Relaxed structures: ZrO2

A uniaxial stress strained ZrO2 along [001]. Positive strain is tensile. The atoms and the rest of the lattice relaxed, so that the only stress is the imposed one.

ZrO2 (P21/c), -1% uniaxial strain along [001], relaxed in PBEsol (VASP):
{"group": "P2_1/c", "cell": {"a": 5.128, "b": 5.234, "c": 5.244, "beta": 99.35}, "sites": [["O", "4e", 0.0744, 0.1546, 0.8333], ["O", "4e", 0.4483, 0.7415, 0.9818], ["Zr", "4e", 0.2771, 0.0422, 0.2095]]}

ZrO2 (P21/c), +1% uniaxial strain along [001], relaxed in PBEsol (VASP):
{"group": "P2_1/c", "cell": {"a": 5.132, "b": 5.194, "c": 5.35, "beta": 99.78}, "sites": [["O", "4e", 0.0664, 0.1711, 0.8481], ["O", "4e", 0.449, 0.7431, 0.978], ["Zr", "4e", 0.2771, 0.0436, 0.2095]]}

ZrO2 (P21/c), +2% uniaxial strain along [001], relaxed in PBEsol (VASP):
{"group": "P2_1/c", "cell": {"a": 5.131, "b": 5.172, "c": 5.403, "beta": 99.93}, "sites": [["O", "4e", 0.0628, 0.1785, 0.8548], ["O", "4e", 0.4495, 0.7439, 0.9759], ["Zr", "4e", 0.2768, 0.0441, 0.2098]]}

ZrO2 (P21/c), +2% uniaxial strain along [001], other dimensions held, relaxed in PBEsol (VASP):
{"group": "P2_1/c", "cell": {"a": 5.134, "b": 5.215, "c": 5.403, "beta": 99.77}, "sites": [["O", "4e", 0.0642, 0.1755, 0.8527], ["O", "4e", 0.45, 0.7432, 0.9755], ["Zr", "4e", 0.2767, 0.0445, 0.2101]]}
